Computed properties of CoNi2Ge6 (P-3m1)

This crystal was built from CoNi2Si6 (P-3m1; itself made from NiSi2 by substitution) by replacing Si by Ge.

We optimised the atoms and lattice with plane-wave PBE in VASP, keeping the symmetry. For comparison we relaxed it with the machine-learned potential SevenNet-0.

Computing times, on virtual CPUs of a shared server
Method | k-points | One run
PBE (VASP) | 10×10×4 | 3.2 min on 2 CPUs
TPSS (VASP) | 10×10×4 | 8.9 min on 2 CPUs
SevenNet-0 | n/a | under 1 s on 1 CPU
One run is the wall time to compute the 9-atom cell from scratch, at fixed geometry with those k-points, plus any analysis of its bands, orbitals and charges, which differs between methods.

The density of states is a broadened average over interpolated bands, and can be 20% or more from the value at the Fermi level itself. The properties listed below are for a state with no moment on Co or Ni.

data_CoNi2Ge6
_symmetry_space_group_name_H-M 'P-3m1'
_symmetry_Int_Tables_number 164
_cell_length_a 4.048
_cell_length_b 4.048
_cell_length_c 9.918
_cell_angle_alpha 90
_cell_angle_beta 90
_cell_angle_gamma 120
loop_
_atom_site_label
_atom_site_fract_x
_atom_site_fract_y
_atom_site_fract_z
Ge1 0 0 0.2545
Ge2 0.6667 0.3333 0.4203
Ge3 0.3333 0.6667 0.0846
Co1 0 0 0.5
Ni1 0.6667 0.3333 0.1671

Property | Method and value
Formation energy (eV/atom) | PBE gives −0.165, SevenNet-0 gives −0.211
Volume per atom (Å³) | PBE gives 15.64, SevenNet-0 gives 15.59
Bulk modulus (GPa) | SevenNet-0 gives 107
Density of states at E_F (states/eV per atom) | PBE gives 0.38

It has no band gap in PBE, and the states at the Fermi level are mainly Ni d, Co d and Ge p.

At 0 K, SevenNet-0 finds no imaginary vibration in a supercell of 36 atoms.